Trigonal Rb5AuSb2 from first principles

This crystal was built from K5AuSb2 (R-3m; itself made from K5CuSb2 by substitution) by replacing K by Rb.

VASP relaxed the cell in PBE, with PBE PAW potentials (Rb_sv, Sb, Au), a 450 eV cutoff, Gaussian smearing of 0.02 eV. That geometry also served for the hybrid HSE06@PBE (GPAW). A copy was also relaxed with the machine-learned potential MACE-MPA-0.

Computing times, on virtual CPUs of a shared server
Method | k-points | One run
PBE (VASP) | 5×5×5 | not given
HSE06@PBE (GPAW) | 3×3×3 | 6.2 min on 4 CPUs
MACE-MPA-0 | n/a | under 1 s on 1 CPU
One run is the wall time to compute the 8-atom cell from scratch, at fixed geometry with those k-points, plus any analysis of its bands, orbitals and charges, which differs between methods.

Property | Method and value
Band gap (eV) | PBE gives 0.63, HSE06@PBE gives 1.19
Formation energy (eV/atom) | PBE gives −0.449, MACE-MPA-0 gives −0.437
Volume per atom (Å³) | PBE gives 42.53, MACE-MPA-0 gives 41.47
Bulk modulus (GPa) | MACE-MPA-0 gives 16
Harmonic-mean electron mass (m_e) | PBE gives 0.178

In PBE the gap is indirect; the valence edge is mainly Sb p and Au d; the conduction edge is mainly Sb s, Rb s and Au d.

At 0 K, MACE-MPA-0 finds no imaginary vibration in a supercell of 32 atoms.

The crystal is trigonal (R-3m). Its primitive cell in POSCAR format:
Rb5AuSb2
1.0
-3.1376 5.4345 0
3.1376 5.4345 0
-3.1376 -1.8115 -9.9756
Rb Sb Au
5 2 1
Direct
0.5 0 0.5
0.3659 0.2682 0.9023
0.6341 0.7318 0.0977
0.2171 0.5658 0.3487
0.7829 0.4342 0.6513
0.0897 0.8205 0.7308
0.9103 0.1795 0.2692
0 0 0